Relaxed structures: InGaPAs

One point defect at a time was put into InGaPAs: Ga-on-P antisite; P-on-Ga antisite. The perfect cell has 32 atoms. Its lattice was held, and the atoms relaxed.

InGaPAs (I212121), relaxed in PBE (VASP):
{"group": "I2_12_12_1", "cell": {"a": 5.832, "b": 5.836, "c": 11.753}, "sites": [["As", "4c", 0, 0.25, 0.1152], ["Ga", "4b", 0.25, 0.0132, 0.5], ["In", "4a", 0.2383, 0.5, 0.75], ["P", "4c", 0, 0.25, 0.6148]]}

A neutral Ga-on-P antisite in InGaPAs (I212121), 32-atom cell, relaxed in PBE (VASP):
32
Lattice="-5.8321 -5.8358 0 -5.8321 5.8358 0 5.8321 0 -11.7532" pbc="T T T"
Ga -1.438 -2.865 -11.698
Ga -4.394 -0.052 -11.698
As 0 1.459 -10.491
P -2.916 -1.459 -10.4
P 2.916 -1.459 -10.385
As 0 -4.377 -10.321
In -1.488 0.024 -8.88
In 1.488 2.893 -8.88
In 4.292 -0.009 -8.783
In -4.292 2.927 -8.783
P -2.973 -4.368 -7.253
P -2.859 1.45 -7.253
As -5.822 -1.491 -7.244
As -0.01 -1.426 -7.244
Ga -1.528 -2.953 -5.959
Ga -4.304 0.035 -5.959
Ga 1.447 0.082 -5.872
Ga -1.447 2.836 -5.872
Ga -5.832 1.459 -4.627
As -2.916 -1.459 -4.518
P 0 1.459 -4.525
As -2.916 4.377 -4.51
In -4.452 -2.921 -2.941
In -7.213 0.008 -2.853
In -1.38 0.004 -2.941
In -4.451 2.91 -2.853
P -5.833 -1.499 -1.315
As -8.786 1.464 -1.324
As -2.878 1.454 -1.324
P -5.831 4.417 -1.315
Ga -4.351 -0.101 -0.016
Ga -7.313 3.019 -0.016

A neutral P-on-Ga antisite in InGaPAs (I212121), 32-atom cell, relaxed in PBE (VASP):
32
Lattice="-5.8321 -5.8358 0 -5.8321 5.8358 0 5.8321 0 -11.7532" pbc="T T T"
Ga -1.45 3.009 -11.731
P -2.955 -1.47 -10.461
As -0.034 -4.365 -10.431
P 2.913 -1.455 -10.393
As -0.003 1.448 -10.403
In -4.326 -2.926 -8.814
In -1.555 0.002 -8.841
In 4.298 0.007 -8.808
In -4.318 2.91 -8.826
As -0.021 -1.459 -7.252
P -2.921 -4.368 -7.221
As -5.827 -1.448 -7.224
P -2.92 1.462 -7.23
Ga -1.458 -2.99 -5.877
Ga -4.359 0.079 -5.865
Ga 1.443 0.079 -5.888
Ga -1.458 2.845 -5.877
As -2.895 -1.459 -4.501
P -5.827 1.468 -4.532
P 0.004 1.462 -4.523
As -2.921 4.388 -4.529
In -4.43 -2.926 -2.927
In -7.214 0.007 -2.945
In -1.361 0.002 -2.912
In -4.422 2.909 -2.939
P -5.829 -1.455 -1.36
As -2.913 1.448 -1.35
As -8.714 1.471 -1.323
P -5.793 4.366 -1.292
Ga -7.299 -2.827 -0.023
P -10.206 -0.131 0
Ga -4.374 -0.085 0
